Crystal record: NbWCrN3 (P3m1)

This crystal was derived from NbWMoN3 (P3m1; itself made from MoN by substitution) by replacing Mo by Cr.

How was it computed?
The DFT code relaxed the cell in PBEsol, with the DFT code's soft PAW datasets, plane waves to 420 eV, Gaussian smearing of 0.1 eV. A copy was also relaxed with the machine-learned potential MACE-MPA-0 and r2SCAN.

Computing times, on virtual CPUs of a shared Intel Xeon (Granite Rapids) server
Method | k-points | One run
PBEsol | 13×13×2 | 92 s on 1 CPU
r2SCAN | 13×13×2 | 67 s on 1 CPU
MACE-MPA-0 | n/a | under 1 s on 1 CPU
One run is the wall time to compute the 12-atom cell from scratch, at fixed geometry with those k-points, plus any analysis of its bands, orbitals and charges, which differs between methods.

The properties listed below are for a state with no moment on Cr. The density of states is a broadened average over interpolated bands, and can be 20% or more from the value at the Fermi level itself.

What does the calculation predict?
Formation energy (eV/atom): PBEsol gives −0.714, MACE-MPA-0 gives −0.509, r2SCAN gives −0.587
Volume per atom (Å³): PBEsol gives 9.50, MACE-MPA-0 gives 9.82, r2SCAN gives 9.66
Bulk modulus (GPa): MACE-MPA-0 gives 392
Density of states within 0.4 eV of E_F (states/eV per atom): PBEsol gives 0.53, r2SCAN gives 0.53

It has no band gap in PBEsol, and the states at the Fermi level are mainly Cr d and W d.

What is known of its stability?
At 0 K, MACE-MPA-0 finds no imaginary vibration in a supercell of 48 atoms.

Where are the atoms?
data_NbWCrN3
_symmetry_space_group_name_H-M 'P3m1'
_symmetry_Int_Tables_number 156
_cell_length_a 2.817
_cell_length_b 2.817
_cell_length_c 16.589
_cell_angle_alpha 90
_cell_angle_beta 90
_cell_angle_gamma 120
loop_
_atom_site_label
_atom_site_fract_x
_atom_site_fract_y
_atom_site_fract_z
N1 0.6667 0.3333 0.0882
N2 0.3333 0.6667 0.2602
N3 0.6667 0.3333 0.4093
N4 0.3333 0.6667 0.5884
N5 0.6667 0.3333 0.737
N6 0.3333 0.6667 0.9164
Nb1 0 0 0.4995
Nb2 0 0 0.8254
Cr1 0 0 0.3361
Cr2 0 0 0.6628
W1 0 0 0.0012
W2 0 0 0.1755